Orthorhombic Co3Cu3Sn2 from first principles

The starting structure is that of Cu3Sn (Pmmn), with half of the Cu replaced by Co in one ordered arrangement.

The geometry is from PBEsol (VASP, 500 eV cutoff) under symmetry constraints. Values from the machine-learned potential MACE-MPA-0 follow a separate relaxation.

Computing times, on virtual CPUs of a shared server
Method | k-points | One run
PBEsol (VASP) | 8×7×8 | 4 min on 8 CPUs
MACE-MPA-0 | n/a | under 1 s on 1 CPU
One run is the wall time to compute the 8-atom cell from scratch, at fixed geometry with those k-points, plus any analysis of its bands, orbitals and charges, which differs between methods.

The density of states is a broadened average over interpolated bands, and can be 20% or more from the value at the Fermi level itself. The spins were started parallel, and another order may lie lower.

The crystal is orthorhombic (Pmm2). Its primitive cell in POSCAR format:
Co3Cu3Sn2
1.0
0 4.2438 0
5.3345 0 0
0 0 -4.5587
Co Cu Sn
3 3 2
Direct
0.5 0 0.309
0 0.7574 0.1676
0 0.2426 0.1676
0.5 0.7512 0.8348
0.5 0.2488 0.8348
0 0.5 0.701
0.5 0.5 0.3226
0 0 0.6625

At 0 K, MACE-MPA-0 finds no imaginary vibration in a supercell of 64 atoms. In PBEsol it is unstable against its elements.

Property | PBEsol | MACE-MPA-0
Formation energy (eV/atom) | 0.042 | 0.071
Spin moment per atom (μB) | 0.23 | n/a
Volume per atom (Å³) | 12.90 | 13.49
Bulk modulus (GPa) | n/a | 134
Density of states at E_F (states/eV per atom) | 0.90 | n/a

It has no band gap in PBEsol, and the states at the Fermi level are mainly Co d.